ZrPdGe (P-62m)

This crystal was derived from TiPdGe (P-62m) by replacing Ti by Zr.

Method
We optimised the atoms and lattice with plane-wave PBEsol in our DFT code, keeping the symmetry. For comparison we relaxed it with the hybrid HSE06 (our DFT code) and the machine-learned potential MACE-MPA-0.

Computing times, on virtual CPUs of a shared AMD EPYC server
Method | k-points | One run
PBEsol (our DFT code) | 6×6×9 | 49 s on 1 CPU
r2SCAN (our DFT code) | 6×6×9 | 72 s on 1 CPU
MS-PBEl (VASP) | 6×6×9 | not given
HSE03 (our DFT code) | 6×6×9 | 74 s on 8 CPUs
HSE06 (our DFT code) | 6×6×9 | 2 min on 8 CPUs
MACE-MPA-0 | n/a | under 1 s on 1 CPU
One run is the wall time to compute the 9-atom cell from scratch, at fixed geometry with those k-points, plus any analysis of its bands, orbitals and charges, which differs between methods.

HSE06 tends to make a metal's bands too wide and its moments too large, so a GGA is often nearer to measurement. The density of states is a broadened average over interpolated bands, and can be 20% or more from the value at the Fermi level itself.

Structure
The crystal is hexagonal (P-62m). Its primitive cell in JSON:
{"lattice_angstrom": [[6.7333, 0.0, 0.0], [-3.3666, 5.8312, 0.0], [0.0, 0.0, 3.8489]], "species": ["Zr", "Zr", "Zr", "Ge", "Ge", "Ge", "Pd", "Pd", "Pd"], "fractional": [[0.4125, 0.0, 0.0], [0.5875, 0.5875, 0.0], [0.0, 0.4125, 0.0], [0.0, 0.0, 0.0], [0.3333, 0.6667, 0.5], [0.6667, 0.3333, 0.5], [0.7446, 0.0, 0.5], [0.2554, 0.2554, 0.5], [0.0, 0.7446, 0.5]]}

Properties
Property | Method and value
Formation energy (eV/atom) | PBEsol gives −0.947, HSE06 gives −1.036, MACE-MPA-0 gives −0.873
Volume per atom (Å³) | PBEsol gives 16.79, HSE06 gives 17.11, MACE-MPA-0 gives 17.39
Bulk modulus (GPa) | PBEsol gives 165, MACE-MPA-0 gives 141
Density of states at E_F (states/eV per atom) | PBEsol gives 0.42, HSE06 gives 0.18
Shear modulus (GPa) | PBEsol gives 70, MACE-MPA-0 gives 69

It has no band gap in PBEsol, and the states at the Fermi level are mainly Zr d and Pd d. It has none in HSE03 or HSE06 either.

Stability
At 0 K, PBEsol finds no imaginary vibration in a supercell of 144 atoms.